Relaxed structures: ScNiCr2O6

A uniaxial stress strained ScNiCr2O6 along [11-20]. Positive strain is tensile. The atoms and the rest of the lattice relaxed, so that the only stress is the imposed one.

ScNiCr2O6 (R3), spin-polarized, relaxed in PBEsol (VASP):
{"group": "R3", "cell": {"a": 5.016, "c": 13.434}, "sites": [["Cr", "3a", 0, 0, 0.2032], ["Cr", "3a", 0, 0, 0.7091], ["Ni", "3a", 0, 0, 0.5062], ["O", "9b", 0.039, 0.3451, 0.7785], ["O", "9b", 0.0532, 0.7034, 0.2776], ["Sc", "3a", 0, 0, 0.9953]]}

ScNiCr2O6 (R3), -1.2% uniaxial strain along [11-20], spin-polarized, relaxed in r2SCAN (VASP):
10
Lattice="2.4946 -1.4707 4.5243 -0.0039 2.9325 4.5235 -2.5028 -1.471 4.5288" pbc="T T T"
Sc -0.008 -0.016 0.05
Cr -0.006 0.001 3.95
O -0.622 -1.382 5.29
O 1.495 0.144 5.274
O -0.87 1.231 5.284
Ni -0.008 -0.011 6.718
O 0.864 -1.637 7.524
O -1.832 0.058 7.547
O 0.947 1.579 7.53
Cr -0.014 -0.007 10.812

ScNiCr2O6 (R3), -1.2% uniaxial strain along [11-20], spin-polarized, relaxed in PBEsol (VASP):
10
Lattice="2.4771 -1.453 4.4964 -0.0008 2.9105 4.4983 -2.4788 -1.4531 4.4973" pbc="T T T"
Sc -0.008 -0.009 0.056
Cr -0.001 0.007 3.926
O 1.49 0.163 5.247
O -0.874 1.22 5.25
O -0.601 -1.378 5.254
Ni -0.001 -0.001 6.659
O 0.862 -1.621 7.48
O -1.816 0.058 7.494
O 0.942 1.577 7.485
Cr -0.004 0.004 10.754

ScNiCr2O6 (R3), -2.4% uniaxial strain along [11-20], spin-polarized, relaxed in r2SCAN (VASP):
10
Lattice="2.4614 -1.4812 4.5399 -0.0079 2.9459 4.5389 -2.4753 -1.4801 4.5479" pbc="T T T"
Cr -0.009 0.004 3.966
Sc -0.025 2.917 4.585
O -0.615 -1.389 5.314
O 1.485 0.144 5.287
O -0.859 1.231 5.306
Ni -0.013 -0.02 6.738
O 0.849 -1.645 7.544
O -1.815 0.063 7.586
O 0.923 1.584 7.556
Cr -0.025 -0.011 10.855

ScNiCr2O6 (R3), -2.4% uniaxial strain along [11-20], spin-polarized, relaxed in PBEsol (VASP):
10
Lattice="2.4465 -1.4597 4.5148 -0.0021 2.925 4.5179 -2.4491 -1.4588 4.5166" pbc="T T T"
Cr -0.002 0.012 3.944
Sc -0.019 2.907 4.569
O -0.591 -1.382 5.28
O 1.483 0.165 5.266
O -0.86 1.223 5.273
Ni -0.001 -0.003 6.683
O 0.849 -1.626 7.507
O -1.793 0.064 7.534
O 0.92 1.587 7.516
Cr -0.009 0.007 10.803

ScNiCr2O6 (R3), -3.6% uniaxial strain along [11-20], spin-polarized, relaxed in r2SCAN (VASP):
10
Lattice="2.4302 -1.4914 4.5565 -0.0107 2.9606 4.5551 -2.4458 -1.4882 4.566" pbc="T T T"
Cr -0.012 0.009 3.984
Sc -0.039 2.919 4.598
O -0.604 -1.397 5.337
O 1.48 0.145 5.301
O -0.845 1.233 5.33
Ni -0.014 -0.027 6.759
O 0.835 -1.653 7.565
O -1.797 0.068 7.622
O 0.901 1.591 7.584
Cr -0.032 -0.012 10.899

ScNiCr2O6 (R3), -3.6% uniaxial strain along [11-20], spin-polarized, relaxed in PBEsol (VASP):
10
Lattice="2.4165 -1.4671 4.5334 -0.0034 2.9399 4.5371 -2.419 -1.4649 4.5356" pbc="T T T"
Cr -0.003 0.019 3.962
Sc -0.031 2.912 4.583
O -0.579 -1.386 5.305
O 1.477 0.167 5.285
O -0.845 1.225 5.297
Ni 0 -0.005 6.707
O 0.836 -1.631 7.533
O 0.899 1.597 7.548
O -1.772 0.069 7.572
Cr -0.013 0.009 10.852

ScNiCr2O6 (R3), -3.6% uniaxial strain along [11-20], other dimensions held, spin-polarized, relaxed in r2SCAN (VASP):
10
Lattice="2.438 -1.4602 4.5091 0 2.9203 4.5091 -2.438 -1.4602 4.5091" pbc="T T T"
Cr -0.002 0.009 3.94
Sc -0.017 2.894 4.558
O 1.48 0.155 5.249
O -0.594 -1.372 5.272
O -0.843 1.221 5.264
Ni 0.002 -0.012 6.69
O 0.845 -1.618 7.489
O -1.777 0.069 7.525
O 0.915 1.572 7.501
Cr -0.007 0.002 10.781

ScNiCr2O6 (R3), -3.6% uniaxial strain along [11-20], other dimensions held, spin-polarized, relaxed in PBEsol (VASP):
10
Lattice="2.4178 -1.448 4.4782 0 2.8961 4.4782 -2.4178 -1.448 4.4782" pbc="T T T"
Cr -0.001 0.011 3.912
Sc -0.019 2.876 4.533
O -0.575 -1.374 5.233
O 1.471 0.167 5.217
O -0.849 1.205 5.227
Ni 0.004 -0.007 6.629
O 0.837 -1.608 7.443
O 0.904 1.565 7.45
O -1.766 0.058 7.468
Cr -0.006 0.002 10.716
